Relaxed structures: GeSi3C3Sn

A uniaxial stress strained GeSi3C3Sn along [11-20]. Positive strain is tensile. Indices refer to the conventional cell of the ordered crystal (P3m1). The atoms and the rest of the lattice relaxed, so that the only stress is the imposed one.

GeSi3C3Sn (P3m1), relaxed in PBE (VASP):
{"group": "P3m1", "cell": {"a": 3.403, "c": 11.4}, "sites": [["C", "1b", "1/3", "2/3", 0.0421], ["C", "1b", "1/3", "2/3", 0.4741], ["C", "1c", "2/3", "1/3", 0.2567], ["Ge", "1a", 0, 0, 0.7391], ["Si", "1b", "1/3", "2/3", 0.2062], ["Si", "1b", "1/3", "2/3", 0.6407], ["Si", "1c", "2/3", "1/3", 0.4238], ["Sn", "1a", 0, 0, 0.9693]]}

GeSi3C3Sn (P3m1), -1.6% uniaxial strain along [11-20], relaxed in PBE (VASP):
{"group": "Cm", "cell": {"a": 5.919, "b": 3.349, "c": 11.435, "beta": 90.1}, "sites": [["C", "2a", 0.1666, 0.5, 0.5263], ["C", "2a", 0.1677, 0.5, 0.9573], ["C", "2a", 0.3355, 0, 0.7431], ["Ge", "2a", 0.4954, 0.5, 0.2601], ["Si", "2a", 0.1669, 0.5, 0.3603], ["Si", "2a", 0.1686, 0.5, 0.7937], ["Si", "2a", 0.3342, 0, 0.5765], ["Sn", "2a", 0.4986, 0.5, 0.0307]]}

GeSi3C3Sn (P3m1), -0.8% uniaxial strain along [11-20], relaxed in PBE (VASP):
{"group": "Cm", "cell": {"a": 5.908, "b": 3.376, "c": 11.416, "beta": 90.05}, "sites": [["C", "2a", 0.1666, 0.5, 0.5261], ["C", "2a", 0.1672, 0.5, 0.9577], ["C", "2a", 0.3344, 0, 0.7432], ["Ge", "2a", 0.4976, 0.5, 0.2605], ["Si", "2a", 0.1668, 0.5, 0.3598], ["Si", "2a", 0.1676, 0.5, 0.7938], ["Si", "2a", 0.3338, 0, 0.5763], ["Sn", "2a", 0.4992, 0.5, 0.0307]]}

GeSi3C3Sn (P3m1), +0.8% uniaxial strain along [11-20], relaxed in PBE (VASP):
{"group": "Cm", "cell": {"a": 5.881, "b": 3.43, "c": 11.391, "beta": 90.06}, "sites": [["C", "2a", 0.1678, 0.5, 0.7434], ["C", "2a", 0.3334, 0, 0.5258], ["C", "2a", 0.334, 0, 0.9581], ["Ge", "2a", 0.4976, 0.5, 0.2611], ["Si", "2a", 0.1671, 0.5, 0.5761], ["Si", "2a", 0.3331, 0, 0.3591], ["Si", "2a", 0.3343, 0, 0.7938], ["Sn", "2a", 0.4994, 0.5, 0.0306]]}

GeSi3C3Sn (P3m1), +1.6% uniaxial strain along [11-20], relaxed in PBE (VASP):
{"group": "Cm", "cell": {"a": 5.868, "b": 3.458, "c": 11.38, "beta": 90.09}, "sites": [["C", "2a", 0.1689, 0.5, 0.7434], ["C", "2a", 0.3336, 0, 0.5258], ["C", "2a", 0.3343, 0, 0.9583], ["Ge", "2a", 0.4956, 0.5, 0.2613], ["Si", "2a", 0.1677, 0.5, 0.5761], ["Si", "2a", 0.3329, 0, 0.3589], ["Si", "2a", 0.3353, 0, 0.7938], ["Sn", "2a", 0.4984, 0.5, 0.0304]]}

GeSi3C3Sn (P3m1), +1.6% uniaxial strain along [11-20], other dimensions held, relaxed in PBE (VASP):
{"group": "Cm", "cell": {"a": 5.894, "b": 3.458, "c": 11.4, "beta": 90.0}, "sites": [["C", "2a", 0.1681, 0.5, 0.2566], ["C", "2a", 0.3337, 0, 0.4744], ["C", "2a", 0.3337, 0, 0.0417], ["Ge", "2a", 0.4973, 0.5, 0.7385], ["Si", "2a", 0.1674, 0.5, 0.4239], ["Si", "2a", 0.3334, 0, 0.6413], ["Si", "2a", 0.3347, 0, 0.2061], ["Sn", "2a", 0.4983, 0.5, 0.9696]]}
